Computed properties of Mg3ZnC4N8 (C2)

Mg3ZnC4N8 was derived from ZnCN2 (I-42d) by replacing 75% of the Zn by Mg in an ordered pattern.

The geometry is from HSE06 (VASP, 520 eV cutoff) under symmetry constraints. Values from r2SCAN (VASP) and the machine-learned potential PET-OMat-S follow a separate relaxation.

Computing times, on virtual CPUs of a shared Intel Xeon server
Method | k-points | One run
HSE06 (VASP) | 3×3×3 | 4.8 min on 16 CPUs
r2SCAN (VASP) | 6×6×6 | 4.6 min on 12 CPUs
M06-2X (VASP) | 3×3×3 | 4.8 min on 12 CPUs
PET-OMat-S | n/a | under 1 s on 1 CPU
One run is the wall time to compute the 16-atom cell from scratch, at fixed geometry with those k-points, plus any analysis of its bands, orbitals and charges, which differs between methods. Semilocal runs correct the energies, forces and stresses of HSE06 (VASP) for a coarse k-mesh, and a single run's time leaves them out.

The formation energy's elemental references include diamond-cubic C. The HSE06 k-mesh is coarse, which can put its gap about 0.05 eV off.

{"space_group": "C2 (No. 5)", "abc_angstrom": [10.561, 8.982, 5.477], "angles": [90, 121.08, 90], "sites": [["C", "2a", 0, 0.6838, 0], ["C", "4c", 0.3224, 0.4978, 0.0729], ["C", "2b", 0, 0.321, 0.5], ["N", "4c", 0.0568, 0.6797, 0.2591], ["N", "4c", 0.1763, 0.0561, 0.1266], ["N", "4c", 0.0581, 0.3232, 0.3566], ["N", "4c", 0.3248, 0.44, 0.2776], ["Mg", "2a", 0, 0.2011, 0], ["Mg", "4c", 0.2981, 0.001, 0.5479], ["Zn", "2b", 0, 0.7985, 0.5]]}

Method | Band gap (eV) | Formation energy (eV/atom) | Volume per atom (Å³) | Bulk modulus (GPa)
HSE06 | 5.15 | −0.492 | 13.91 | n/a
r2SCAN | 4.27 | −0.597 | 13.56 | n/a
PET-OMat-S | n/a | −0.519 | 14.12 | 62

In HSE06 the gap is indirect; the conduction edge is mainly N s. M06-2X typically makes a semiconductor's gap 2.3 eV too wide. The hybrid M06-2X in the program VASP disagrees on the band gap, giving 7.18 eV.

At 0 K, PET-OMat-S finds no imaginary vibration at the zone centre.